Relaxed structures: Ti2Ta5Nb

One point defect at a time was put into Ti2Ta5Nb: Ta-on-Ti antisite; Ta vacancy (next to 8 Ta). The perfect cell has 32 atoms. Its lattice was held, and the atoms relaxed.

Ti2Ta5Nb (I4/mmm), relaxed in r2SCAN:
{"group": "I4/mmm", "cell": {"a": 6.591, "c": 6.538}, "sites": [["Nb", "2b", 0, 0, 0.5], ["Ta", "2a", 0, 0, 0], ["Ta", "8f", 0.25, 0.25, 0.25], ["Ti", "4c", 0, 0.5, 0]]}

Ti2Ta5Nb (I4/mmm), relaxed in r2SCAN+SOC:
{"group": "I4/mmm", "cell": {"a": 6.58, "c": 6.555}, "sites": [["Nb", "2b", 0, 0, 0.5], ["Ta", "2a", 0, 0, 0], ["Ta", "8f", 0.25, 0.25, 0.25], ["Ti", "4c", 0, 0.5, 0]]}

A neutral Ta-on-Ti antisite in Ti2Ta5Nb (I4/mmm), 32-atom cell, relaxed in r2SCAN:
{"group": "Fmmm", "cell": {"a": 13.077, "b": 13.182, "c": 13.182}, "sites": [["Nb", "8d", 0.25, 0, 0.25], ["Nb", "8h", 0, 0.2482, 0.5], ["Ta", "4a", 0, 0, 0], ["Ta", "8e", 0.25, 0.25, 0], ["Ta", "8i", 0, 0, 0.2521], ["Ta", "32p", 0.1241, 0.125, 0.1251], ["Ta", "32p", 0.1256, 0.1248, 0.3753], ["Ti", "4b", 0, 0, 0.5], ["Ti", "8c", 0, 0.25, 0.25], ["Ti", "8f", 0.25, 0.25, 0.25], ["Ti", "8g", 0.2489, 0, 0]]}

A neutral Ta-on-Ti antisite in Ti2Ta5Nb (I4/mmm), 32-atom cell, relaxed in PBEsol:
{"group": "Fmmm", "cell": {"a": 12.982, "b": 13.056, "c": 13.056}, "sites": [["Nb", "8d", 0.25, 0, 0.25], ["Nb", "8h", 0, 0.2484, 0.5], ["Ta", "4a", 0, 0, 0], ["Ta", "8e", 0.25, 0.25, 0], ["Ta", "8i", 0, 0, 0.2516], ["Ta", "32p", 0.1246, 0.1251, 0.1251], ["Ta", "32p", 0.1253, 0.1248, 0.3752], ["Ti", "4b", 0, 0, 0.5], ["Ti", "8c", 0, 0.25, 0.25], ["Ti", "8f", 0.25, 0.25, 0.25], ["Ti", "8g", 0.2498, 0, 0]]}

A neutral Ta-on-Ti antisite in Ti2Ta5Nb (I4/mmm), 32-atom cell, relaxed in r2SCAN+SOC:
{"group": "Fmmm", "cell": {"a": 13.11, "b": 13.161, "c": 13.161}, "sites": [["Nb", "8d", 0.25, 0, 0.25], ["Nb", "8h", 0, 0.2483, 0.5], ["Ta", "4a", 0, 0, 0], ["Ta", "8e", 0.25, 0.25, 0], ["Ta", "8i", 0, 0, 0.2516], ["Ta", "32p", 0.1243, 0.1251, 0.1251], ["Ta", "32p", 0.1255, 0.1247, 0.3753], ["Ti", "4b", 0, 0, 0.5], ["Ti", "8c", 0, 0.25, 0.25], ["Ti", "8f", 0.25, 0.25, 0.25], ["Ti", "8g", 0.2491, 0, 0]]}

A neutral Ta vacancy (next to 8 Ta) in Ti2Ta5Nb (I4/mmm), 32-atom cell, relaxed in r2SCAN:
{"group": "I4/mmm", "cell": {"a": 9.321, "c": 13.077}, "sites": [["Nb", "4c", 0, 0.5, 0], ["Nb", "4e", 0, 0, 0.2523], ["Ta", "2b", 0, 0, 0.5], ["Ta", "4d", 0, 0.5, 0.25], ["Ta", "16n", 0, 0.2357, 0.1148], ["Ta", "16n", 0, 0.2515, 0.3705], ["Ti", "8f", 0.25, 0.25, 0.25], ["Ti", "8h", 0.2381, 0.2381, 0.5]]}

A neutral Ta vacancy (next to 8 Ta) in Ti2Ta5Nb (I4/mmm), 32-atom cell, relaxed in PBEsol:
{"group": "I4/mmm", "cell": {"a": 9.232, "c": 12.982}, "sites": [["Nb", "4c", 0, 0.5, 0], ["Nb", "4e", 0, 0, 0.2524], ["Ta", "2b", 0, 0, 0.5], ["Ta", "4d", 0, 0.5, 0.25], ["Ta", "16n", 0, 0.2361, 0.115], ["Ta", "16n", 0, 0.2523, 0.3707], ["Ti", "8f", 0.25, 0.25, 0.25], ["Ti", "8h", 0.2386, 0.2386, 0.5]]}

A neutral Ta vacancy (next to 8 Ta) in Ti2Ta5Nb (I4/mmm), 32-atom cell, relaxed in r2SCAN+SOC:
{"group": "I4/mmm", "cell": {"a": 9.306, "c": 13.11}, "sites": [["Nb", "4c", 0, 0.5, 0], ["Nb", "4e", 0, 0, 0.253], ["Ta", "2b", 0, 0, 0.5], ["Ta", "4d", 0, 0.5, 0.25], ["Ta", "16n", 0, 0.2357, 0.1152], ["Ta", "16n", 0, 0.2517, 0.371], ["Ti", "8f", 0.25, 0.25, 0.25], ["Ti", "8h", 0.2385, 0.2385, 0.5]]}
